Relaxed structures: Ni4AgCuSn2

Biaxial strain was applied to Ni4AgCuSn2 in the (0001) plane. Positive strain is tensile. Indices refer to the conventional cell of the ordered crystal (R-3m). On the cubic axes of the simpler crystal in which Cu and Ag aren't told apart, (0001) is of the type {111}. The atoms and the rest of the lattice relaxed, so that the only stress is the imposed one.

Ni4AgCuSn2 (R-3m), relaxed in r2SCAN (VASP):
{"group": "R-3m", "cell": {"a": 4.248, "c": 20.982}, "sites": [["Ag", "3b", 0, 0, 0.5], ["Cu", "3a", 0, 0, 0], ["Ni", "6c", 0, 0, 0.1192], ["Ni", "6c", 0, 0, 0.3715], ["Sn", "6c", 0, 0, 0.2504]]}

Ni4AgCuSn2 (R-3m), -1.6% biaxial strain in the (0001) plane, relaxed in PBE (VASP):
{"group": "R-3m", "cell": {"a": 4.232, "c": 21.524}, "sites": [["Ag", "3b", 0, 0, 0.5], ["Cu", "3a", 0, 0, 0], ["Ni", "6c", 0, 0, 0.1186], ["Ni", "6c", 0, 0, 0.3712], ["Sn", "6c", 0, 0, 0.2506]]}

Ni4AgCuSn2 (R-3m), -0.8% biaxial strain in the (0001) plane, relaxed in PBE (VASP):
{"group": "R-3m", "cell": {"a": 4.267, "c": 21.363}, "sites": [["Ag", "3b", 0, 0, 0.5], ["Cu", "3a", 0, 0, 0], ["Ni", "6c", 0, 0, 0.119], ["Ni", "6c", 0, 0, 0.3715], ["Sn", "6c", 0, 0, 0.2504]]}

Ni4AgCuSn2 (R-3m), +0.8% biaxial strain in the (0001) plane, relaxed in PBE (VASP):
{"group": "R-3m", "cell": {"a": 4.336, "c": 21.095}, "sites": [["Ag", "3b", 0, 0, 0.5], ["Cu", "3a", 0, 0, 0], ["Ni", "6c", 0, 0, 0.1197], ["Ni", "6c", 0, 0, 0.3717], ["Sn", "6c", 0, 0, 0.25]]}

Ni4AgCuSn2 (R-3m), +1.6% biaxial strain in the (0001) plane, relaxed in PBE (VASP):
{"group": "R-3m", "cell": {"a": 4.37, "c": 20.982}, "sites": [["Ag", "3b", 0, 0, 0.5], ["Cu", "3a", 0, 0, 0], ["Ni", "6c", 0, 0, 0.12], ["Ni", "6c", 0, 0, 0.3718], ["Sn", "6c", 0, 0, 0.2499]]}

Ni4AgCuSn2 (R-3m), +1.6% biaxial strain in the (0001) plane, relaxed in r2SCAN (VASP):
{"group": "R-3m", "cell": {"a": 4.316, "c": 20.736}, "sites": [["Ag", "3b", 0, 0, 0.5], ["Cu", "3a", 0, 0, 0], ["Ni", "6c", 0, 0, 0.1199], ["Ni", "6c", 0, 0, 0.3717], ["Sn", "6c", 0, 0, 0.25]]}

Ni4AgCuSn2 (R-3m), +1.6% biaxial strain in the (0001) plane, other dimensions held, relaxed in PBE (VASP):
{"group": "R-3m", "cell": {"a": 4.37, "c": 21.22}, "sites": [["Ag", "3b", 0, 0, 0.5], ["Cu", "3a", 0, 0, 0], ["Ni", "6c", 0, 0, 0.1195], ["Ni", "6c", 0, 0, 0.3717], ["Sn", "6c", 0, 0, 0.25]]}
